Relaxed structures from a DFT study of 3C-SiC (F-43m) with Sb on 6.25% of the Si sites (3.0×10²¹ cm⁻³); periodic array of neutral dopants, at the undoped r2SCAN lattice

They can include metastable forms, forms that only their symmetry keeps from distorting, and reference structures, such as a clean host or a free molecule. Many lattices were held, and may come from another functional.

A doped cell (Si15C16Sb), relaxed in r2SCAN on the undoped crystal's lattice:
{"group": "I-43m", "cell": {"a": 8.713}, "sites": [["C", "8c", 0.1365, 0.1365, 0.1365], ["C", "24g", 0.1233, 0.1233, 0.6255], ["Sb", "2a", 0, 0, 0], ["Si", "6b", 0, 0, 0.5], ["Si", "24g", 0.0002, 0.2539, 0.7461]]}
